Relaxed structures: Ta3WIr4

In Ta3WIr4, one Ir atom in 16 (next to 4 Ir and 8 Ta) was replaced by Cu or Ag. All runs used one cell of 32 atoms, in which the atoms and the lattice relaxed.

Ta3WIr4 (Pmmm), relaxed in r2SCAN:
{"group": "Pmmm", "cell": {"a": 3.879, "b": 3.999, "c": 8.046}, "sites": [["Ir", "1f", 0.5, 0.5, 0], ["Ir", "1h", 0.5, 0.5, 0.5], ["Ir", "2s", 0.5, 0, 0.2529], ["Ta", "1a", 0, 0, 0], ["Ta", "2r", 0, 0.5, 0.2618], ["W", "1c", 0, 0, 0.5]]}

Ta3WIr4 (Pmmm), relaxed in PBEsol:
{"group": "Pmmm", "cell": {"a": 3.868, "b": 3.976, "c": 8.005}, "sites": [["Ir", "1f", 0.5, 0.5, 0], ["Ir", "1h", 0.5, 0.5, 0.5], ["Ir", "2s", 0.5, 0, 0.253], ["Ta", "1a", 0, 0, 0], ["Ta", "2r", 0, 0.5, 0.2607], ["W", "1c", 0, 0, 0.5]]}

Ta3WIr4 (Pmmm), relaxed in r2SCAN+D3(BJ):
{"group": "Pmmm", "cell": {"a": 3.866, "b": 3.982, "c": 8.017}, "sites": [["Ir", "1f", 0.5, 0.5, 0], ["Ir", "1h", 0.5, 0.5, 0.5], ["Ir", "2s", 0.5, 0, 0.2528], ["Ta", "1a", 0, 0, 0], ["Ta", "2r", 0, 0.5, 0.2615], ["W", "1c", 0, 0, 0.5]]}

Ta3WIr4 (Pmmm), relaxed in HSE06:
{"group": "Pmmm", "cell": {"a": 3.87, "b": 3.991, "c": 8.026}, "sites": [["Ir", "1f", 0.5, 0.5, 0], ["Ir", "1h", 0.5, 0.5, 0.5], ["Ir", "2s", 0.5, 0, 0.2527], ["Ta", "1a", 0, 0, 0], ["Ta", "2r", 0, 0.5, 0.2637], ["W", "1c", 0, 0, 0.5]]}

Ta3WIr4 (Pmmm), relaxed in HISS:
{"group": "Pmmm", "cell": {"a": 3.853, "b": 3.985, "c": 8.016}, "sites": [["Ir", "1f", 0.5, 0.5, 0], ["Ir", "1h", 0.5, 0.5, 0.5], ["Ir", "2s", 0.5, 0, 0.2525], ["Ta", "1a", 0, 0, 0], ["Ta", "2r", 0, 0.5, 0.2649], ["W", "1c", 0, 0, 0.5]]}

Cu substituting for Ir (next to 4 Ir and 8 Ta) in Ta3WIr4 (Pmmm), 1 in 16, relaxed in r2SCAN:
{"group": "Fmmm", "cell": {"a": 7.98, "b": 15.561, "c": 16.024}, "sites": [["Cu", "4b", 0, 0, 0.5], ["Ir", "4a", 0, 0, 0], ["Ir", "8c", 0, 0.25, 0.25], ["Ir", "8h", 0, 0.247, 0.5], ["Ir", "8i", 0, 0, 0.2493], ["Ir", "16j", 0.25, 0.25, 0.1265], ["Ir", "16n", 0.2473, 0, 0.3752], ["Ta", "16m", 0, 0.1249, 0.3692], ["Ta", "16m", 0, 0.1259, 0.1307], ["Ta", "16o", 0.2468, 0.1257, 0], ["W", "16k", 0.25, 0.125, 0.25]]}

Cu substituting for Ir (next to 4 Ir and 8 Ta) in Ta3WIr4 (Pmmm), 1 in 16, relaxed in PBEsol:
{"group": "Fmmm", "cell": {"a": 7.934, "b": 15.518, "c": 15.948}, "sites": [["Cu", "4b", 0, 0, 0.5], ["Ir", "4a", 0, 0, 0], ["Ir", "8c", 0, 0.25, 0.25], ["Ir", "8h", 0, 0.2479, 0.5], ["Ir", "8i", 0, 0, 0.2495], ["Ir", "16j", 0.25, 0.25, 0.1265], ["Ir", "16n", 0.2475, 0, 0.3751], ["Ta", "16m", 0, 0.1249, 0.3697], ["Ta", "16m", 0, 0.1257, 0.1302], ["Ta", "16o", 0.2474, 0.1256, 0], ["W", "16k", 0.25, 0.125, 0.25]]}

Cu substituting for Ir (next to 4 Ir and 8 Ta) in Ta3WIr4 (Pmmm), 1 in 16, relaxed in r2SCAN+D3(BJ):
{"group": "Fmmm", "cell": {"a": 7.946, "b": 15.507, "c": 15.967}, "sites": [["Cu", "4b", 0, 0, 0.5], ["Ir", "4a", 0, 0, 0], ["Ir", "8c", 0, 0.25, 0.25], ["Ir", "8h", 0, 0.2474, 0.5], ["Ir", "8i", 0, 0, 0.2493], ["Ir", "16j", 0.25, 0.25, 0.1265], ["Ir", "16n", 0.2472, 0, 0.3752], ["Ta", "16m", 0, 0.1249, 0.3695], ["Ta", "16m", 0, 0.1258, 0.1305], ["Ta", "16o", 0.2471, 0.1256, 0], ["W", "16k", 0.25, 0.125, 0.25]]}

Cu substituting for Ir (next to 4 Ir and 8 Ta) in Ta3WIr4 (Pmmm), 1 in 16, relaxed in HSE06:
{"group": "Fmmm", "cell": {"a": 7.976, "b": 15.526, "c": 15.981}, "sites": [["Cu", "4b", 0, 0, 0.5], ["Ir", "4a", 0, 0, 0], ["Ir", "8c", 0, 0.25, 0.25], ["Ir", "8h", 0, 0.2449, 0.5], ["Ir", "8i", 0, 0, 0.2492], ["Ir", "16j", 0.25, 0.25, 0.1265], ["Ir", "16n", 0.2475, 0, 0.3751], ["Ta", "16m", 0, 0.1249, 0.368], ["Ta", "16m", 0, 0.1261, 0.1315], ["Ta", "16o", 0.2446, 0.1261, 0], ["W", "16k", 0.25, 0.1249, 0.25]]}

Cu substituting for Ir (next to 4 Ir and 8 Ta) in Ta3WIr4 (Pmmm), 1 in 16, relaxed in HISS:
{"group": "Fmmm", "cell": {"a": 7.973, "b": 15.463, "c": 15.939}, "sites": [["Cu", "4b", 0, 0, 0.5], ["Ir", "4a", 0, 0, 0], ["Ir", "8c", 0, 0.25, 0.25], ["Ir", "8h", 0, 0.2433, 0.5], ["Ir", "8i", 0, 0, 0.249], ["Ir", "16j", 0.25, 0.25, 0.1264], ["Ir", "16n", 0.2474, 0, 0.3751], ["Ta", "16m", 0, 0.1247, 0.3674], ["Ta", "16m", 0, 0.1265, 0.1318], ["Ta", "16o", 0.2441, 0.126, 0], ["W", "16k", 0.25, 0.1248, 0.25]]}

Ag substituting for Ir (next to 4 Ir and 8 Ta) in Ta3WIr4 (Pmmm), 1 in 16, relaxed in r2SCAN:
{"group": "Fmmm", "cell": {"a": 7.993, "b": 15.61, "c": 16.075}, "sites": [["Ag", "4b", 0, 0, 0.5], ["Ir", "4a", 0, 0, 0], ["Ir", "8c", 0, 0.25, 0.25], ["Ir", "8h", 0, 0.2451, 0.5], ["Ir", "8i", 0, 0, 0.25], ["Ir", "16j", 0.25, 0.25, 0.1268], ["Ir", "16n", 0.2493, 0, 0.3742], ["Ta", "16m", 0, 0.1254, 0.1314], ["Ta", "16m", 0, 0.1261, 0.3679], ["Ta", "16o", 0.2412, 0.1279, 0], ["W", "16k", 0.25, 0.1246, 0.25]]}

Ag substituting for Ir (next to 4 Ir and 8 Ta) in Ta3WIr4 (Pmmm), 1 in 16, relaxed in PBEsol:
{"group": "Fmmm", "cell": {"a": 7.946, "b": 15.567, "c": 15.995}, "sites": [["Ag", "4b", 0, 0, 0.5], ["Ir", "4a", 0, 0, 0], ["Ir", "8c", 0, 0.25, 0.25], ["Ir", "8h", 0, 0.2462, 0.5], ["Ir", "8i", 0, 0, 0.2501], ["Ir", "16j", 0.25, 0.25, 0.1268], ["Ir", "16n", 0.2494, 0, 0.3742], ["Ta", "16m", 0, 0.1252, 0.1309], ["Ta", "16m", 0, 0.1262, 0.3686], ["Ta", "16o", 0.242, 0.1278, 0], ["W", "16k", 0.25, 0.1246, 0.25]]}

Ag substituting for Ir (next to 4 Ir and 8 Ta) in Ta3WIr4 (Pmmm), 1 in 16, relaxed in r2SCAN+D3(BJ):
{"group": "Fmmm", "cell": {"a": 7.958, "b": 15.559, "c": 16.013}, "sites": [["Ag", "4b", 0, 0, 0.5], ["Ir", "4a", 0, 0, 0], ["Ir", "8c", 0, 0.25, 0.25], ["Ir", "8h", 0, 0.2454, 0.5], ["Ir", "8i", 0, 0, 0.25], ["Ir", "16j", 0.25, 0.25, 0.1268], ["Ir", "16n", 0.2492, 0, 0.3742], ["Ta", "16m", 0, 0.1254, 0.1312], ["Ta", "16m", 0, 0.1261, 0.3682], ["Ta", "16o", 0.2415, 0.1278, 0], ["W", "16k", 0.25, 0.1246, 0.25]]}

Ag substituting for Ir (next to 4 Ir and 8 Ta) in Ta3WIr4 (Pmmm), 1 in 16, relaxed in HSE06:
{"group": "Fmmm", "cell": {"a": 7.983, "b": 15.574, "c": 16.035}, "sites": [["Ag", "4b", 0, 0, 0.5], ["Ir", "4a", 0, 0, 0], ["Ir", "8c", 0, 0.25, 0.25], ["Ir", "8h", 0, 0.2436, 0.5], ["Ir", "8i", 0, 0, 0.2498], ["Ir", "16j", 0.25, 0.25, 0.1267], ["Ir", "16n", 0.2491, 0, 0.3742], ["Ta", "16m", 0, 0.1256, 0.1322], ["Ta", "16m", 0, 0.126, 0.3669], ["Ta", "16o", 0.2399, 0.1282, 0], ["W", "16k", 0.25, 0.1245, 0.25]]}

Ag substituting for Ir (next to 4 Ir and 8 Ta) in Ta3WIr4 (Pmmm), 1 in 16, relaxed in HISS:
{"group": "Fmmm", "cell": {"a": 7.978, "b": 15.515, "c": 15.992}, "sites": [["Ag", "4b", 0, 0, 0.5], ["Ir", "4a", 0, 0, 0], ["Ir", "8c", 0, 0.25, 0.25], ["Ir", "8h", 0, 0.2421, 0.5], ["Ir", "8i", 0, 0, 0.2495], ["Ir", "16j", 0.25, 0.25, 0.1267], ["Ir", "16n", 0.2488, 0, 0.3743], ["Ta", "16m", 0, 0.1258, 0.1325], ["Ta", "16m", 0, 0.1259, 0.3664], ["Ta", "16o", 0.2393, 0.1283, 0], ["W", "16k", 0.25, 0.1245, 0.25]]}
